Relaxed structures: Rh2CoPtAl4

In Rh2CoPtAl4, every Pt atom was replaced by Ni, Cu, Ru or Ag. Each began in the structure of Rh2CoPtAl4, and the atoms and the lattice relaxed within its symmetry.

Rh2CoPtAl4 (R-3m), spin-polarized, relaxed in r2SCAN:
{"group": "R-3m", "cell": {"a": 4.208, "c": 20.636}, "sites": [["Al", "6c", 0, 0, 0.1207], ["Al", "6c", 0, 0, 0.3714], ["Co", "3a", 0, 0, 0], ["Pt", "3b", 0, 0, 0.5], ["Rh", "6c", 0, 0, 0.2487]]}

Rh2CoPtAl4 (R-3m), spin-polarized, relaxed in HSE06:
{"group": "R-3m", "cell": {"a": 4.209, "c": 20.669}, "sites": [["Al", "6c", 0, 0, 0.1213], ["Al", "6c", 0, 0, 0.3718], ["Co", "3a", 0, 0, 0], ["Pt", "3b", 0, 0, 0.5], ["Rh", "6c", 0, 0, 0.248]]}

Rh2CoNiAl4 (R-3m), relaxed in PBEsol:
{"group": "R-3m", "cell": {"a": 4.127, "c": 20.213}, "sites": [["Al", "6c", 0, 0, 0.1239], ["Al", "6c", 0, 0, 0.3741], ["Co", "3a", 0, 0, 0], ["Ni", "3b", 0, 0, 0.5], ["Rh", "6c", 0, 0, 0.2496]]}

Rh2CoNiAl4 (R-3m), relaxed in HSE06:
{"group": "R-3m", "cell": {"a": 4.125, "c": 20.168}, "sites": [["Al", "6c", 0, 0, 0.1238], ["Al", "6c", 0, 0, 0.3743], ["Co", "3a", 0, 0, 0], ["Ni", "3b", 0, 0, 0.5], ["Rh", "6c", 0, 0, 0.2504]]}

Rh2CoCuAl4 (R-3m), relaxed in PBEsol:
{"group": "R-3m", "cell": {"a": 4.151, "c": 20.428}, "sites": [["Al", "6c", 0, 0, 0.123], ["Al", "6c", 0, 0, 0.3731], ["Co", "3a", 0, 0, 0], ["Cu", "3b", 0, 0, 0.5], ["Rh", "6c", 0, 0, 0.2506]]}

Rh2CoCuAl4 (R-3m), relaxed in HSE06:
{"group": "R-3m", "cell": {"a": 4.15, "c": 20.488}, "sites": [["Al", "6c", 0, 0, 0.1229], ["Al", "6c", 0, 0, 0.3734], ["Co", "3a", 0, 0, 0], ["Cu", "3b", 0, 0, 0.5], ["Rh", "6c", 0, 0, 0.2524]]}

Rh2CoRuAl4 (R-3m), relaxed in PBEsol:
{"group": "R-3m", "cell": {"a": 4.155, "c": 20.362}, "sites": [["Al", "6c", 0, 0, 0.1238], ["Al", "6c", 0, 0, 0.3741], ["Co", "3a", 0, 0, 0], ["Rh", "6c", 0, 0, 0.252], ["Ru", "3b", 0, 0, 0.5]]}

Rh2CoRuAl4 (R-3m), relaxed in HSE06:
{"group": "R-3m", "cell": {"a": 4.146, "c": 20.346}, "sites": [["Al", "6c", 0, 0, 0.1244], ["Al", "6c", 0, 0, 0.3746], ["Co", "3a", 0, 0, 0], ["Rh", "6c", 0, 0, 0.2527], ["Ru", "3b", 0, 0, 0.5]]}

Rh2CoAgAl4 (R-3m), relaxed in PBEsol:
{"group": "R-3m", "cell": {"a": 4.213, "c": 20.884}, "sites": [["Ag", "3b", 0, 0, 0.5], ["Al", "6c", 0, 0, 0.1179], ["Al", "6c", 0, 0, 0.3702], ["Co", "3a", 0, 0, 0], ["Rh", "6c", 0, 0, 0.2515]]}

Rh2CoAgAl4 (R-3m), relaxed in HSE06:
{"group": "R-3m", "cell": {"a": 4.203, "c": 21.1}, "sites": [["Ag", "3b", 0, 0, 0.5], ["Al", "6c", 0, 0, 0.1166], ["Al", "6c", 0, 0, 0.3707], ["Co", "3a", 0, 0, 0], ["Rh", "6c", 0, 0, 0.2543]]}

Rh2CoNiAl4 (R-3m), held on the lattice of Rh2CoPtAl4, spin-polarized, relaxed in r2SCAN:
{"group": "R-3m", "cell": {"a": 4.208, "c": 20.637}, "sites": [["Al", "6c", 0, 0, 0.1241], ["Al", "6c", 0, 0, 0.3742], ["Co", "3a", 0, 0, 0], ["Ni", "3b", 0, 0, 0.5], ["Rh", "6c", 0, 0, 0.2487]]}

Rh2CoNiAl4 (R-3m), held on the lattice of Rh2CoPtAl4, spin-polarized, relaxed in PBEsol:
{"group": "R-3m", "cell": {"a": 4.189, "c": 20.556}, "sites": [["Al", "6c", 0, 0, 0.1239], ["Al", "6c", 0, 0, 0.3739], ["Co", "3a", 0, 0, 0], ["Ni", "3b", 0, 0, 0.5], ["Rh", "6c", 0, 0, 0.2496]]}

Rh2CoNiAl4 (R-3m), held on the lattice of Rh2CoPtAl4, spin-polarized, relaxed in HSE06:
{"group": "R-3m", "cell": {"a": 4.209, "c": 20.67}, "sites": [["Al", "6c", 0, 0, 0.1242], ["Al", "6c", 0, 0, 0.3743], ["Co", "3a", 0, 0, 0], ["Ni", "3b", 0, 0, 0.5], ["Rh", "6c", 0, 0, 0.2477]]}
